Relaxed structures: Pb6Se5Te

In Pb6Se5Te, one Pb atom in 18 (site 1 of 3) was replaced by Na or Bi. All runs used one cell of 36 atoms, in which the atoms and the lattice relaxed.

Na substituting for Pb (site 1 of 3) in Pb6Se5Te (P-3m1), 1 in 18, relaxed in r2SCAN (VASP):
{"group": "P31m", "cell": {"a": 7.594, "c": 21.62}, "sites": [["Na", "1a", 0, 0, 0.0813], ["Pb", "1a", 0, 0, 0.5919], ["Pb", "2b", "1/3", "2/3", 0.0816], ["Pb", "2b", "1/3", "2/3", 0.592], ["Pb", "3c", 0, 0.3319, 0.7567], ["Pb", "3c", 0, 0.334, 0.2415], ["Pb", "3c", 0, 0.6661, 0.9217], ["Pb", "3c", 0, 0.6681, 0.4063], ["Se", "1a", 0, 0, 0.3274], ["Se", "1a", 0, 0, 0.8361], ["Se", "2b", "1/3", "2/3", 0.3265], ["Se", "2b", "1/3", "2/3", 0.837], ["Se", "3c", 0, 0.3345, 0.0006], ["Se", "3c", 0, 0.6657, 0.6733], ["Se", "3c", 0, 0.6659, 0.163], ["Te", "3c", 0, 0.3336, 0.5]]}

Na substituting for Pb (site 1 of 3) in Pb6Se5Te (P-3m1), 1 in 18, relaxed in PBEsol (GPAW):
{"group": "P31m", "cell": {"a": 7.492, "c": 21.333}, "sites": [["Na", "1a", 0, 0, 0.0816], ["Pb", "1a", 0, 0, 0.592], ["Pb", "2b", "1/3", "2/3", 0.0815], ["Pb", "2b", "1/3", "2/3", 0.5919], ["Pb", "3c", 0, 0.3319, 0.7564], ["Pb", "3c", 0, 0.3333, 0.2419], ["Pb", "3c", 0, 0.6665, 0.9212], ["Pb", "3c", 0, 0.6677, 0.4064], ["Se", "1a", 0, 0, 0.3276], ["Se", "1a", 0, 0, 0.836], ["Se", "2b", "1/3", "2/3", 0.3266], ["Se", "2b", "1/3", "2/3", 0.8371], ["Se", "3c", 0, 0.3353, 0.0006], ["Se", "3c", 0, 0.6651, 0.1632], ["Se", "3c", 0, 0.6658, 0.6733], ["Te", "3c", 0, 0.3336, 0.5]]}

Bi substituting for Pb (site 1 of 3) in Pb6Se5Te (P-3m1), 1 in 18, relaxed in r2SCAN (VASP):
{"group": "P31m", "cell": {"a": 7.61, "c": 21.779}, "sites": [["Bi", "1a", 0, 0, 0.0818], ["Pb", "1a", 0, 0, 0.5923], ["Pb", "2b", "1/3", "2/3", 0.0817], ["Pb", "2b", "1/3", "2/3", 0.5923], ["Pb", "3c", 0, 0.3322, 0.2459], ["Pb", "3c", 0, 0.3351, 0.7547], ["Pb", "3c", 0, 0.6651, 0.4086], ["Pb", "3c", 0, 0.6679, 0.9175], ["Se", "1a", 0, 0, 0.3242], ["Se", "1a", 0, 0, 0.8387], ["Se", "2b", "1/3", "2/3", 0.3256], ["Se", "2b", "1/3", "2/3", 0.8373], ["Se", "3c", 0, 0.3223, 0.0025], ["Se", "3c", 0, 0.6665, 0.6736], ["Se", "3c", 0, 0.6779, 0.1606], ["Te", "3c", 0, 0.3331, 0.4996]]}

Bi substituting for Pb (site 1 of 3) in Pb6Se5Te (P-3m1), 1 in 18, relaxed in PBEsol (GPAW):
{"group": "P31m", "cell": {"a": 7.5, "c": 21.491}, "sites": [["Bi", "1a", 0, 0, 0.0818], ["Pb", "1a", 0, 0, 0.5925], ["Pb", "2b", "1/3", "2/3", 0.0817], ["Pb", "2b", "1/3", "2/3", 0.5925], ["Pb", "3c", 0, 0.3334, 0.2461], ["Pb", "3c", 0, 0.334, 0.7548], ["Pb", "3c", 0, 0.6659, 0.4087], ["Pb", "3c", 0, 0.6665, 0.9176], ["Se", "1a", 0, 0, 0.3248], ["Se", "1a", 0, 0, 0.8381], ["Se", "2b", "1/3", "2/3", 0.3259], ["Se", "2b", "1/3", "2/3", 0.8369], ["Se", "3c", 0, 0.3241, 0.0019], ["Se", "3c", 0, 0.6666, 0.6733], ["Se", "3c", 0, 0.6762, 0.161], ["Te", "3c", 0, 0.3331, 0.4996]]}
